Relaxed structures: Hf2Nb2TiC5

In Hf2Nb2TiC5, one Ti atom in 4 was replaced by Ag or W. All runs used one cell of 40 atoms, in which the atoms and the lattice relaxed.

Hf2Nb2TiC5 (R3m), relaxed in r2SCAN:
{"group": "R3m", "cell": {"a": 3.193, "c": 39.067}, "sites": [["C", "3a", 0, 0, 0.1001], ["C", "3a", 0, 0, 0.3011], ["C", "3a", 0, 0, 0.4993], ["C", "3a", 0, 0, 0.6974], ["C", "3a", 0, 0, 0.9022], ["Hf", "3a", 0, 0, 0.2008], ["Hf", "3a", 0, 0, 0.3982], ["Nb", "3a", 0, 0, 0.6021], ["Nb", "3a", 0, 0, 0.7996], ["Ti", "3a", 0, 0, 0.9993]]}

Hf2Nb2TiC5 (R3m), relaxed in HSE06:
{"group": "R3m", "cell": {"a": 3.18, "c": 38.934}, "sites": [["C", "3a", 0, 0, 0.1003], ["C", "3a", 0, 0, 0.3011], ["C", "3a", 0, 0, 0.4991], ["C", "3a", 0, 0, 0.6971], ["C", "3a", 0, 0, 0.9025], ["Hf", "3a", 0, 0, 0.2008], ["Hf", "3a", 0, 0, 0.3982], ["Nb", "3a", 0, 0, 0.6021], ["Nb", "3a", 0, 0, 0.7996], ["Ti", "3a", 0, 0, 0.9992]]}

Ag substituting for Ti in Hf2Nb2TiC5 (R3m), 1 in 4, relaxed in r2SCAN:
{"group": "R3m", "cell": {"a": 6.419, "c": 39.197}, "sites": [["Ag", "3a", 0, 0, 0.9981], ["C", "3a", 0, 0, 0.0981], ["C", "3a", 0, 0, 0.3026], ["C", "3a", 0, 0, 0.5007], ["C", "3a", 0, 0, 0.6985], ["C", "3a", 0, 0, 0.9001], ["C", "9b", 0.0001, 0.5, 0.5008], ["C", "9b", 0.0014, 0.5007, 0.8995], ["C", "9b", 0.018, 0.509, 0.3012], ["C", "9b", 0.1674, 0.3349, 0.4318], ["C", "9b", 0.1719, 0.3438, 0.0353], ["Hf", "3a", 0, 0, 0.5998], ["Hf", "3a", 0, 0, 0.7996], ["Hf", "9b", 0, 0.5, 0.7995], ["Hf", "9b", 0.1668, 0.3336, 0.9353], ["Nb", "3a", 0, 0, 0.2], ["Nb", "3a", 0, 0, 0.3978], ["Nb", "9b", 0.1673, 0.3346, 0.5336], ["Nb", "9b", 0.1676, 0.3352, 0.7315], ["Ti", "9b", 0.1711, 0.3421, 0.3331]]}

Ag substituting for Ti in Hf2Nb2TiC5 (R3m), 1 in 4, relaxed in PBEsol:
{"group": "R3m", "cell": {"a": 6.369, "c": 38.873}, "sites": [["Ag", "3a", 0, 0, 0.9985], ["C", "3a", 0, 0, 0.0979], ["C", "3a", 0, 0, 0.3028], ["C", "3a", 0, 0, 0.5009], ["C", "3a", 0, 0, 0.6985], ["C", "3a", 0, 0, 0.9001], ["C", "9b", 0.0009, 0.5004, 0.8996], ["C", "9b", 0.016, 0.508, 0.3015], ["C", "9b", 0.1667, 0.3334, 0.8341], ["C", "9b", 0.1667, 0.3335, 0.4314], ["C", "9b", 0.1715, 0.3431, 0.0344], ["Hf", "3a", 0, 0, 0.6], ["Hf", "3a", 0, 0, 0.7995], ["Hf", "9b", 0.0006, 0.5003, 0.7995], ["Hf", "9b", 0.1669, 0.3337, 0.9352], ["Nb", "3a", 0, 0, 0.1999], ["Nb", "3a", 0, 0, 0.3988], ["Nb", "9b", 0.1669, 0.3338, 0.7314], ["Nb", "9b", 0.1674, 0.3348, 0.5336], ["Ti", "9b", 0.1696, 0.3392, 0.3335]]}

W substituting for Ti in Hf2Nb2TiC5 (R3m), 1 in 4, relaxed in r2SCAN:
{"group": "R3m", "cell": {"a": 6.383, "c": 39.073}, "sites": [["C", "3a", 0, 0, 0.0999], ["C", "3a", 0, 0, 0.3013], ["C", "3a", 0, 0, 0.4994], ["C", "3a", 0, 0, 0.6974], ["C", "3a", 0, 0, 0.9023], ["C", "9b", 0, 0.5, 0.4994], ["C", "9b", 0.0003, 0.5001, 0.1], ["C", "9b", 0.0004, 0.5002, 0.9022], ["C", "9b", 0.0025, 0.5012, 0.6971], ["C", "9b", 0.1669, 0.3338, 0.6348], ["Hf", "3a", 0, 0, 0.2005], ["Hf", "3a", 0, 0, 0.3978], ["Hf", "9b", 0.0001, 0.5001, 0.2008], ["Hf", "9b", 0.0005, 0.5003, 0.3985], ["Nb", "3a", 0, 0, 0.6031], ["Nb", "3a", 0, 0, 0.7997], ["Nb", "9b", 0.1668, 0.3337, 0.1329], ["Nb", "9b", 0.1671, 0.3342, 0.9353], ["Ti", "9b", 0.1668, 0.3335, 0.3325], ["W", "3a", 0, 0, 0.9983]]}

W substituting for Ti in Hf2Nb2TiC5 (R3m), 1 in 4, relaxed in PBEsol:
{"group": "R3m", "cell": {"a": 6.337, "c": 38.811}, "sites": [["C", "3a", 0, 0, 0.0976], ["C", "3a", 0, 0, 0.3029], ["C", "3a", 0, 0, 0.5007], ["C", "3a", 0, 0, 0.6986], ["C", "3a", 0, 0, 0.9], ["C", "9b", 0.1667, 0.3334, 0.0319], ["C", "9b", 0.1667, 0.3334, 0.8341], ["C", "9b", 0.1668, 0.3336, 0.2333], ["C", "9b", 0.1668, 0.3336, 0.431], ["C", "9b", 0.1679, 0.3357, 0.6363], ["Hf", "3a", 0, 0, 0.6021], ["Hf", "3a", 0, 0, 0.7994], ["Hf", "9b", 0.1667, 0.3334, 0.1325], ["Hf", "9b", 0.167, 0.3339, 0.9348], ["Nb", "3a", 0, 0, 0.2003], ["Nb", "3a", 0, 0, 0.3972], ["Nb", "9b", 0.0003, 0.5002, 0.2004], ["Nb", "9b", 0.0008, 0.5004, 0.398], ["Ti", "9b", 0.0005, 0.5002, 0.0009], ["W", "3a", 0, 0, 0.0014]]}

W substituting for Ti in Hf2Nb2TiC5 (R3m), 1 in 4, relaxed in HSE06:
{"group": "R3m", "cell": {"a": 6.357, "c": 38.934}, "sites": [["C", "3a", 0, 0, 0.1001], ["C", "3a", 0, 0, 0.3014], ["C", "3a", 0, 0, 0.4992], ["C", "3a", 0, 0, 0.697], ["C", "3a", 0, 0, 0.9026], ["C", "9b", 0, 0.5, 0.4992], ["C", "9b", 0, 0.5, 0.3014], ["C", "9b", 0.0002, 0.5001, 0.1002], ["C", "9b", 0.0005, 0.5003, 0.9025], ["C", "9b", 0.0018, 0.5009, 0.6969], ["Hf", "3a", 0, 0, 0.2006], ["Hf", "3a", 0, 0, 0.3978], ["Hf", "9b", 0.0002, 0.5001, 0.2009], ["Hf", "9b", 0.0004, 0.5002, 0.3984], ["Nb", "3a", 0, 0, 0.6032], ["Nb", "3a", 0, 0, 0.7997], ["Nb", "9b", 0.1668, 0.3336, 0.133], ["Nb", "9b", 0.167, 0.334, 0.9353], ["Ti", "9b", 0.1667, 0.3334, 0.3324], ["W", "3a", 0, 0, 0.998]]}
